YAl12 (Fm-3m)

This crystal was built from YB12 (Fm-3m) by replacing B by Al.

r2SCAN: meta-GGA DFT (VASP), gave the structure
PBEsol: plane-wave DFT (GPAW), relaxed for itself
PET-MAD-S 1.6: machine-learned potential, relaxed for itself

Computing times, on virtual CPUs of a shared AMD EPYC server
Method | k-points | One run
r2SCAN (VASP) | 6×6×6 | not given
PBEsol (GPAW) | 6×6×6 | 2.1 min on 2 CPUs
SCAN (VASP) | 6×6×6 | not given
HSE06 (VASP) | 6×6×6 | not given
PET-MAD-S 1.6 | n/a | under 1 s on 1 CPU
One run is the wall time to compute the 13-atom cell from scratch, at fixed geometry with those k-points, plus any analysis of its bands, orbitals and charges, which differs between methods. HSE06 (VASP) takes its exact exchange from every second k-point along each axis.

A machine-learned potential finds that this structure, once disturbed, distorts and gains at least 375 meV per atom. The density of states is a broadened average over interpolated bands, and can be 20% or more from the value at the Fermi level itself.

The crystal is cubic (Fm-3m). Its primitive cell in fractional coordinates:
a, b, c = 7.691, 7.691, 7.691 Å; α, β, γ = 60°, 60°, 60°
Al 0.8389 0.5 0.5
Al 0.1611 0.5 0.5
Al 0.8389 0.5 0.1611
Al 0.1611 0.5 0.8389
Al 0.5 0.8389 0.1611
Al 0.5 0.1611 0.8389
Al 0.5 0.8389 0.5
Al 0.5 0.1611 0.5
Al 0.1611 0.8389 0.5
Al 0.8389 0.1611 0.5
Al 0.5 0.5 0.8389
Al 0.5 0.5 0.1611
Y 0 0 0

Property | Method and value
Formation energy (eV/atom) | r2SCAN gives 0.333, PBEsol gives 0.401, PET-MAD-S 1.6 gives 0.319
Volume per atom (Å³) | r2SCAN gives 24.75, PBEsol gives 24.68, PET-MAD-S 1.6 gives 24.88
Bulk modulus (GPa) | r2SCAN gives 55, PET-MAD-S 1.6 gives 53
Density of states within 0.4 eV of E_F (states/eV per atom) | r2SCAN gives 0.19, PBEsol gives 0.23

It has no band gap in r2SCAN, and the states at the Fermi level are mainly Y d and Al p. It has none in HSE06 either.

At 0 K, PBEsol finds it unstable, with imaginary vibration at the zone centre (down to 138i cm⁻¹). In r2SCAN it is unstable against its elements.